Crystal record: TaVIr2 (I-4m2)

This crystal was built from CrFeIr2 (I-4m2) by replacing Cr by Ta, then replacing Fe by Co, then replacing Co by V.

Method
The geometry is from r2SCAN (our DFT code, 500 eV cutoff) under symmetry constraints. Single-point runs followed with PBEsol+SOC (VASP). Values from the hybrid HSE06 (our DFT code) and PBEsol (our DFT code) follow a separate relaxation.

Computing times, on virtual CPUs of a shared AMD EPYC server
Method | k-points | One run
r2SCAN (our DFT code) | 13×13×13 | 56 s on 1 CPU
PBEsol (our DFT code) | 13×13×13 | 36 s on 1 CPU
PBEsol+SOC (VASP) | 13×13×13 | not given
r2SCAN+rVV10 (VASP) | 13×13×13 | not given
rMS-RPBEl (VASP) | 13×13×13 | not given
HSE06 (our DFT code) | 11×11×11 | 91 s on 8 CPUs
RPA@r2SCAN (VASP) | n/a | not given
PBEsol+DMFT (w2dynamics) | 16×16×16 | not given
One run is the wall time to compute the 4-atom cell from scratch, at fixed geometry with those k-points, plus any analysis of its bands, orbitals and charges, which differs between methods. The RPA's time for a cell covers about twenty starts of its program, on the primitive cell and several k-meshes, which count as one run. DMFT's k-points and times are for primitive cells, which can have fewer atoms, and one run covers its bands and all the iterations of its loop.

The Fermi velocity is from interpolated bands, which at times puts it 10 to 20% too low. HSE06 tends to make a metal's bands too wide and its moments too large, so a GGA is often nearer to measurement. The density of states is a broadened average over interpolated bands, and can be 20% or more from the value at the Fermi level itself.

Properties
Property | r2SCAN | HSE06 | PBEsol | PBEsol+SOC
Formation energy (eV/atom) | −0.531 | −0.601 | −0.471 | n/a
Volume per atom (Å³) | 14.83 | 14.69 | 14.62 | n/a
Bulk modulus (GPa) | n/a | 307 | 298 | n/a
Density of states at E_F (states/eV per atom) | 0.75 | 0.53 | 0.87 | 0.87
Shear modulus (GPa) | n/a | 84 | 104 | n/a
Debye temperature from elasticity (K) | n/a | 302 | 334 | n/a
Highest phonon at Γ (cm⁻¹) | 276 | 288 | 272 | n/a
Mean Fermi velocity (10⁵ m/s) | 3.6 | 4.3 | 3.4 | n/a

It has no band gap in r2SCAN. It has none in HSE06 either. Dynamical mean-field theory (PBEsol+DMFT in w2dynamics; U = 4.9 eV and J = 0.64 eV on V d) describes the paramagnet at 600 K. Such results depend on U and J. The paramagnet is a Fermi liquid. It has a mass enhancement of 1.3 and no large unscreened d moment.

Stability
At 0 K, r2SCAN finds no imaginary vibration at the zone centre. The RPA's numerical error is about 5 meV per atom in a crystal with a clear gap and 15 in one without, or at times three times that, so it doesn't resolve smaller differences. In RPA@r2SCAN (VASP), at the r2SCAN geometry, this crystal's formation energy from the elements is −0.527 eV/atom.

Structure
The crystal is tetragonal (I-4m2). Its primitive cell in POSCAR format:
TaVIr2
1.0
-1.9112 1.9112 4.0609
1.9112 -1.9112 4.0609
1.9112 1.9112 -4.0609
Ta V Ir
1 1 2
Direct
0 0 0
0.25 0.75 0.5
0.5 0.5 0
0.75 0.25 0.5